Relaxed structures: MgZn4Se3Te2

In MgZn4Se3Te2, a fraction x of the Se atoms was replaced by S. Every composition used one cell of 10 atoms with 3 of these sites, and the atoms and the lattice relaxed.

MgZn4Se3Te2 (Cm), relaxed in HSE06 (our DFT code):
{"group": "Cm", "cell": {"a": 13.895, "b": 4.201, "c": 10.289, "beta": 119.59}, "sites": [["Mg", "2a", 0.0882, 0.5, 0.3998], ["Se", "2a", 0.1036, 0.5, 0.6611], ["Se", "2a", 0.2002, 0, 0.0477], ["Se", "2a", 0.4942, 0.5, 0.2438], ["Te", "2a", 0.3025, 0.5, 0.4427], ["Te", "2a", 0.4013, 0, 0.8545], ["Zn", "2a", 0.0097, 0, 0.0132], ["Zn", "2a", 0.1935, 0, 0.8023], ["Zn", "2a", 0.2977, 0.5, 0.1818], ["Zn", "2a", 0.4092, 0, 0.6031]]}

MgZn4Se3Te2 (Cm), relaxed in HISS+SOC (our DFT code):
{"group": "Cm", "cell": {"a": 13.818, "b": 4.175, "c": 10.237, "beta": 119.55}, "sites": [["Mg", "2a", 0.4119, 0, 0.6], ["Se", "2a", 0.0064, 0, 0.7573], ["Se", "2a", 0.2999, 0.5, 0.9523], ["Se", "2a", 0.3962, 0, 0.3381], ["Te", "2a", 0.0988, 0.5, 0.1456], ["Te", "2a", 0.197, 0, 0.5574], ["Zn", "2a", 0.0906, 0.5, 0.3966], ["Zn", "2a", 0.2025, 0, 0.8185], ["Zn", "2a", 0.3064, 0.5, 0.1972], ["Zn", "2a", 0.4903, 0.5, 0.987]]}

MgZn4Se3Te2 (Cm), relaxed in vdW-DF-C09 (SIESTA):
{"group": "Cm", "cell": {"a": 13.755, "b": 4.18, "c": 10.194, "beta": 119.92}, "sites": [["Mg", "2a", 0.0877, 0.5, 0.4016], ["Se", "2a", 0.1042, 0.5, 0.6652], ["Se", "2a", 0.2006, 0, 0.0476], ["Se", "2a", 0.4937, 0.5, 0.2422], ["Te", "2a", 0.3027, 0.5, 0.4408], ["Te", "2a", 0.4015, 0, 0.8548], ["Zn", "2a", 0.0112, 0, 0.0143], ["Zn", "2a", 0.1932, 0, 0.8018], ["Zn", "2a", 0.2972, 0.5, 0.1791], ["Zn", "2a", 0.408, 0, 0.6025]]}

MgZn4Se2STe2 (Cm), relaxed in PBEsol (our DFT code):
{"group": "Cm", "cell": {"a": 13.63, "b": 4.114, "c": 10.098, "beta": 119.79}, "sites": [["Mg", "2a", 0.4099, 0, 0.588], ["S", "2a", 0.3954, 0, 0.335], ["Se", "2a", 0.005, 0, 0.7536], ["Se", "2a", 0.3024, 0.5, 0.9579], ["Te", "2a", 0.1015, 0.5, 0.1494], ["Te", "2a", 0.1949, 0, 0.5565], ["Zn", "2a", 0.0831, 0.5, 0.395], ["Zn", "2a", 0.2037, 0, 0.8212], ["Zn", "2a", 0.3122, 0.5, 0.207], ["Zn", "2a", 0.4918, 0.5, 0.9863]]}

MgZn4Se2STe2 (Cm), relaxed in r2SCAN (our DFT code):
{"group": "Cm", "cell": {"a": 13.72, "b": 4.141, "c": 10.152, "beta": 119.83}, "sites": [["Mg", "2a", 0.4099, 0, 0.5889], ["S", "2a", 0.396, 0, 0.3371], ["Se", "2a", 0.0045, 0, 0.7522], ["Se", "2a", 0.3024, 0.5, 0.9581], ["Te", "2a", 0.1011, 0.5, 0.1486], ["Te", "2a", 0.1954, 0, 0.5563], ["Zn", "2a", 0.0833, 0.5, 0.395], ["Zn", "2a", 0.2035, 0, 0.8209], ["Zn", "2a", 0.3123, 0.5, 0.2075], ["Zn", "2a", 0.4916, 0.5, 0.9854]]}

MgZn4Se2STe2 (Cm), relaxed in HISS+SOC (our DFT code):
{"group": "Cm", "cell": {"a": 13.707, "b": 4.133, "c": 10.146, "beta": 119.76}, "sites": [["Mg", "2a", 0.4096, 0, 0.5888], ["S", "2a", 0.3963, 0, 0.3377], ["Se", "2a", 0.0044, 0, 0.752], ["Se", "2a", 0.3023, 0.5, 0.9581], ["Te", "2a", 0.1011, 0.5, 0.1485], ["Te", "2a", 0.1955, 0, 0.5563], ["Zn", "2a", 0.0835, 0.5, 0.395], ["Zn", "2a", 0.2034, 0, 0.8209], ["Zn", "2a", 0.3123, 0.5, 0.2075], ["Zn", "2a", 0.4915, 0.5, 0.9852]]}

MgZn4Se2STe2 (Cm), relaxed in vdW-DF-C09 (SIESTA):
{"group": "Cm", "cell": {"a": 13.654, "b": 4.132, "c": 10.12, "beta": 120.32}, "sites": [["Mg", "2a", 0.0906, 0.5, 0.413], ["S", "2a", 0.1048, 0.5, 0.6663], ["Se", "2a", 0.1977, 0, 0.0411], ["Se", "2a", 0.4959, 0.5, 0.2477], ["Te", "2a", 0.3045, 0.5, 0.4418], ["Te", "2a", 0.3983, 0, 0.8513], ["Zn", "2a", 0.0097, 0, 0.0162], ["Zn", "2a", 0.1857, 0, 0.7904], ["Zn", "2a", 0.2962, 0.5, 0.1766], ["Zn", "2a", 0.4167, 0, 0.6055]]}

MgZn4SeS2Te2 (Cm), relaxed in PBEsol (our DFT code):
{"group": "Cm", "cell": {"a": 13.484, "b": 4.083, "c": 9.983, "beta": 119.74}, "sites": [["Mg", "2a", 0.4179, 0, 0.6014], ["S", "2a", 0.0048, 0, 0.7521], ["S", "2a", 0.3967, 0, 0.3412], ["Se", "2a", 0.3004, 0.5, 0.956], ["Te", "2a", 0.099, 0.5, 0.1432], ["Te", "2a", 0.1973, 0, 0.5581], ["Zn", "2a", 0.084, 0.5, 0.3934], ["Zn", "2a", 0.197, 0, 0.8198], ["Zn", "2a", 0.3134, 0.5, 0.2099], ["Zn", "2a", 0.4895, 0.5, 0.9748]]}

MgZn4SeS2Te2 (Cm), relaxed in r2SCAN (our DFT code):
{"group": "Cm", "cell": {"a": 13.577, "b": 4.109, "c": 10.04, "beta": 119.8}, "sites": [["Mg", "2a", 0.0824, 0.5, 0.3983], ["S", "2a", 0.1026, 0.5, 0.657], ["S", "2a", 0.4958, 0.5, 0.2492], ["Se", "2a", 0.1997, 0, 0.0438], ["Te", "2a", 0.3023, 0.5, 0.442], ["Te", "2a", 0.4011, 0, 0.8572], ["Zn", "2a", 0.0106, 0, 0.0256], ["Zn", "2a", 0.1865, 0, 0.7897], ["Zn", "2a", 0.3031, 0.5, 0.1806], ["Zn", "2a", 0.4157, 0, 0.6065]]}

MgZn4S3Te2 (Cm), relaxed in PBEsol (our DFT code):
{"group": "Cm", "cell": {"a": 13.334, "b": 4.042, "c": 9.896, "beta": 119.78}, "sites": [["Mg", "2a", 0.0794, 0.5, 0.3998], ["S", "2a", 0.105, 0.5, 0.6645], ["S", "2a", 0.2015, 0, 0.0451], ["S", "2a", 0.4929, 0.5, 0.244], ["Te", "2a", 0.2996, 0.5, 0.4357], ["Te", "2a", 0.4031, 0, 0.8588], ["Zn", "2a", 0.0191, 0, 0.0268], ["Zn", "2a", 0.1883, 0, 0.8007], ["Zn", "2a", 0.297, 0.5, 0.1699], ["Zn", "2a", 0.4141, 0, 0.6046]]}

MgZn4S3Te2 (Cm), relaxed in r2SCAN (our DFT code):
{"group": "Cm", "cell": {"a": 13.432, "b": 4.07, "c": 9.952, "beta": 119.86}, "sites": [["Mg", "2a", 0.0799, 0.5, 0.3994], ["S", "2a", 0.1042, 0.5, 0.6626], ["S", "2a", 0.2014, 0, 0.0447], ["S", "2a", 0.4935, 0.5, 0.2456], ["Te", "2a", 0.2993, 0.5, 0.4361], ["Te", "2a", 0.4033, 0, 0.8593], ["Zn", "2a", 0.019, 0, 0.0272], ["Zn", "2a", 0.1882, 0, 0.8], ["Zn", "2a", 0.2973, 0.5, 0.1705], ["Zn", "2a", 0.4139, 0, 0.6046]]}

MgZn4S3Te2 (Cm), relaxed in HISS+SOC (our DFT code):
{"group": "Cm", "cell": {"a": 13.422, "b": 4.061, "c": 9.946, "beta": 119.78}, "sites": [["Mg", "2a", 0.0802, 0.5, 0.3995], ["S", "2a", 0.1039, 0.5, 0.662], ["S", "2a", 0.2014, 0, 0.0447], ["S", "2a", 0.4937, 0.5, 0.246], ["Te", "2a", 0.2993, 0.5, 0.4362], ["Te", "2a", 0.4032, 0, 0.8593], ["Zn", "2a", 0.019, 0, 0.0273], ["Zn", "2a", 0.1881, 0, 0.7997], ["Zn", "2a", 0.2975, 0.5, 0.1707], ["Zn", "2a", 0.4137, 0, 0.6047]]}
